Magnetic moments of Cs4K2Ni2O5 (C2/m)

The starting structure is that of Rb4K2Fe2O5 (C2/m), with Fe replaced by Ni, and Rb replaced by Cs.

VASP relaxed the atoms and the lattice in PBE+U, with PBE PAW potentials (O, K_sv, Ni_pv, Cs_sv), a 520 eV cutoff, Gaussian smearing of 0.05 eV, U = 6.2 eV on Ni d and 4×4×3 k-points along the computed cell's own vectors. r2SCAN was run once at that geometry, with no U, from the same starting spins. The spins are collinear and spin–orbit coupling is left out, so no moment has an orbital part. An atom's moment is the part within a sphere round it, so the atoms' moments needn't add up to the cell's. In a test, such moments on V to Ni lay typically 0.2 to 0.4 μB from measured ordered moments. In a test, a search of spin orders like the one below ended with antiparallel spins for three in four known antiferromagnets, and with parallel ones for seven in eight ferromagnets.

Computing times, on virtual CPUs of a shared Intel Xeon server
Method | k-points | Work | Runs | Total CPU time
PBE+U (VASP) | 4×4×3 | 1 cell of 13 atoms, relaxed | 14 | 5.5 h
r2SCAN (VASP) | 4×4×3 | 1 cell of 13 atoms, fixed geometry | 1 | 39 min
A total includes any relaxation, mostly from another method's geometry, and further runs for band edges, spin states, other properties or references, whose cells and meshes can differ.

The PBE+U formation energy is against the pure elements, each relaxed by the same method but with no U on Ni. It includes the fitted corrections of Wang et al. (2021) that the Materials Project uses: −0.687 eV for each O and −2.541 eV for each Ni. In a test on known compounds, such values lay typically 0.05 eV per atom from measured enthalpies, and over 0.18 in one case of ten. It doesn't show whether the crystal is stable against other compounds.

The crystal is monoclinic (C2/m). Its 13-atom cell in JSON:
{"lattice_angstrom": [[3.5732, -6.0331, -0.1036], [3.5732, 6.0331, -0.1036], [-0.2184, 0.0, 7.1011]], "species": ["O", "O", "O", "O", "O", "K", "K", "Ni", "Ni", "Cs", "Cs", "Cs", "Cs"], "fractional": [[0.0, 0.0, 0.5], [0.5888, 0.8549, 0.2025], [0.4112, 0.1451, 0.7975], [0.1451, 0.4112, 0.7975], [0.8549, 0.5888, 0.2025], [0.7727, 0.2273, 0.0], [0.2273, 0.7727, 0.0], [0.8128, 0.8128, 0.3009], [0.1872, 0.1872, 0.6991], [0.7545, 0.2455, 0.5], [0.2455, 0.7545, 0.5], [0.3264, 0.3264, 0.1826], [0.6736, 0.6736, 0.8174]]}

Spin moments in μB, in the same order of atoms:
PBE+U: 0.00 0.11 −0.11 −0.11 0.11 0.00 0.00 1.60 −1.60 0.00 0.00 0.00 0.00
r2SCAN: 0.00 0.18 −0.18 −0.18 0.18 0.00 0.00 1.37 −1.37 0.00 0.00 0.00 0.00

Net spin moment of the 13-atom cell: PBE+U gives 0.00 μB, r2SCAN gives 0.00 μB
Formation energy: PBE+U gives −1.250 eV/atom
Volume: PBE+U gives 23.53 Å³ per atom

In PBE+U the state given has antiparallel spins that cancel, and a gap at the computed k-points. Its spins started with sizes of 3 μB on Ni. The crystal was first relaxed from a start with parallel spins, and two other patterns of signs were then tried at that geometry. The lower lay 49 meV per atom of Ni below the first state, so it was relaxed in its turn and is the one given. The first had parallel spins, with a net moment of 4.00 μB for this cell. An order that wasn't tried may lie lower. The relaxation kept the symmetry of the atoms and their starting spins. Any distortions of under 0.02 Å were then averaged out.